Computed properties of Ti2RhSi2 (C2/m)

The starting structure is a calculated one from the Alexandria database (agm002240696).

Method
The geometry is from r2SCAN (VASP, 450 eV cutoff) under symmetry constraints. Single-point runs followed with the hybrid HSE06 (VASP). Values from the machine-learned potential PET-OMat-S and vdW-DF2 (VASP) follow a separate relaxation.

Computing times, on virtual CPUs of a shared Intel Xeon server
Method | k-points | One run
r2SCAN (VASP) | 9×9×4 | not given
r2SCAN (GPAW) | 9×9×4 | 9.6 min on 8 CPUs
vdW-DF2 (VASP) | 9×9×4 | not given
HSE06 (VASP) | 8×8×4 | not given
PET-OMat-S | n/a | under 1 s on 1 CPU
One run is the wall time to compute the 10-atom cell from scratch, at fixed geometry with those k-points, plus any analysis of its bands, orbitals and charges, which differs between methods. HSE06 (VASP) takes its exact exchange from every second k-point along each axis.

HSE06 tends to make a metal's bands too wide and its moments too large, so a GGA is often nearer to measurement. vdW-DF2 is the second nonlocal van der Waals functional, made for molecules. The density of states is a broadened average over interpolated bands, and can be 20% or more from the value at the Fermi level itself.

Structure
The crystal is monoclinic, C2/m (No. 12), with a = 9.739 Å, b = 3.824 Å, c = 9.006 Å, β = 117.9°. Its sites are Si 4i (0.634, 0, 0.077), 4i (0.528, 0, 0.383); Ti 4i (0.008, 0, 0.180), 4i (0.183, 0, 0.598); Rh 4i (0.282, 0, 0.134).

Stability
At 0 K, PET-OMat-S finds no imaginary vibration in a supercell of 80 atoms.

Properties
Method | Formation energy (eV/atom) | Volume per atom (Å³) | Bulk modulus (GPa) | Density of states at E_F (states/eV per atom)
r2SCAN | −0.880 | 14.82 | n/a | 0.64
HSE06 | n/a | n/a | n/a | 0.43
PET-OMat-S | −0.843 | 14.97 | 162 | n/a
vdW-DF2 | −0.569 | 15.78 | n/a | 0.76

It has no band gap in r2SCAN, and the states at the Fermi level are mainly Ti d and Rh d. It has none in HSE06 either.